Relaxed structures: InAl2PAs2

A uniaxial stress strained InAl2PAs2 along [0001]. Positive strain is tensile. Indices refer to the conventional cell of the ordered crystal (P3m1). The atoms and the rest of the lattice relaxed, so that the only stress is the imposed one.

InAl2PAs2 (P3m1), relaxed in r2SCAN (VASP):
{"group": "P3m1", "cell": {"a": 4.06, "c": 9.986}, "sites": [["Al", "1a", 0, 0, 0.6789], ["Al", "1b", "1/3", "2/3", 0.9875], ["As", "1b", "1/3", "2/3", 0.2317], ["As", "1c", "2/3", "1/3", 0.5995], ["In", "1c", "2/3", "1/3", 0.3359], ["P", "1a", 0, 0, 0.9166]]}

InAl2PAs2 (P3m1), -1% uniaxial strain along [0001], relaxed in r2SCAN (VASP):
{"group": "P3m1", "cell": {"a": 4.069, "c": 9.886}, "sites": [["Al", "1a", 0, 0, 0.6783], ["Al", "1b", "1/3", "2/3", 0.9868], ["As", "1b", "1/3", "2/3", 0.2322], ["As", "1c", "2/3", "1/3", 0.6001], ["In", "1c", "2/3", "1/3", 0.3352], ["P", "1a", 0, 0, 0.9173]]}

InAl2PAs2 (P3m1), -1% uniaxial strain along [0001], relaxed in PBEsol (VASP):
{"group": "P3m1", "cell": {"a": 4.068, "c": 9.868}, "sites": [["Al", "1a", 0, 0, 0.6781], ["Al", "1b", "1/3", "2/3", 0.9863], ["As", "1b", "1/3", "2/3", 0.2327], ["As", "1c", "2/3", "1/3", 0.5999], ["In", "1c", "2/3", "1/3", 0.3353], ["P", "1a", 0, 0, 0.9178]]}

InAl2PAs2 (P3m1), +1% uniaxial strain along [0001], relaxed in r2SCAN (VASP):
{"group": "P3m1", "cell": {"a": 4.052, "c": 10.086}, "sites": [["Al", "1a", 0, 0, 0.6794], ["Al", "1b", "1/3", "2/3", 0.9881], ["As", "1b", "1/3", "2/3", 0.2311], ["As", "1c", "2/3", "1/3", 0.5989], ["In", "1c", "2/3", "1/3", 0.3364], ["P", "1a", 0, 0, 0.916]]}

InAl2PAs2 (P3m1), +1% uniaxial strain along [0001], relaxed in PBEsol (VASP):
{"group": "P3m1", "cell": {"a": 4.049, "c": 10.067}, "sites": [["Al", "1a", 0, 0, 0.6793], ["Al", "1b", "1/3", "2/3", 0.9877], ["As", "1b", "1/3", "2/3", 0.2316], ["As", "1c", "2/3", "1/3", 0.5984], ["In", "1c", "2/3", "1/3", 0.3365], ["P", "1a", 0, 0, 0.9164]]}

InAl2PAs2 (P3m1), +2% uniaxial strain along [0001], relaxed in r2SCAN (VASP):
{"group": "P3m1", "cell": {"a": 4.044, "c": 10.186}, "sites": [["Al", "1a", 0, 0, 0.6799], ["Al", "1b", "1/3", "2/3", 0.9886], ["As", "1b", "1/3", "2/3", 0.2307], ["As", "1c", "2/3", "1/3", 0.5984], ["In", "1c", "2/3", "1/3", 0.3369], ["P", "1a", 0, 0, 0.9155]]}

InAl2PAs2 (P3m1), +2% uniaxial strain along [0001], relaxed in PBEsol (VASP):
{"group": "P3m1", "cell": {"a": 4.041, "c": 10.167}, "sites": [["Al", "1a", 0, 0, 0.6798], ["Al", "1b", "1/3", "2/3", 0.9884], ["As", "1b", "1/3", "2/3", 0.2312], ["As", "1c", "2/3", "1/3", 0.5978], ["In", "1c", "2/3", "1/3", 0.337], ["P", "1a", 0, 0, 0.9158]]}

InAl2PAs2 (P3m1), +2% uniaxial strain along [0001], other dimensions held, relaxed in r2SCAN (VASP):
{"group": "P3m1", "cell": {"a": 4.06, "c": 10.186}, "sites": [["Al", "1a", 0, 0, 0.6798], ["Al", "1b", "1/3", "2/3", 0.9885], ["As", "1b", "1/3", "2/3", 0.231], ["As", "1c", "2/3", "1/3", 0.5985], ["In", "1c", "2/3", "1/3", 0.3365], ["P", "1a", 0, 0, 0.9156]]}

InAl2PAs2 (P3m1), +2% uniaxial strain along [0001], other dimensions held, relaxed in PBEsol (VASP):
{"group": "P3m1", "cell": {"a": 4.058, "c": 10.167}, "sites": [["Al", "1a", 0, 0, 0.6797], ["Al", "1b", "1/3", "2/3", 0.9883], ["As", "1b", "1/3", "2/3", 0.2315], ["As", "1c", "2/3", "1/3", 0.598], ["In", "1c", "2/3", "1/3", 0.3367], ["P", "1a", 0, 0, 0.916]]}
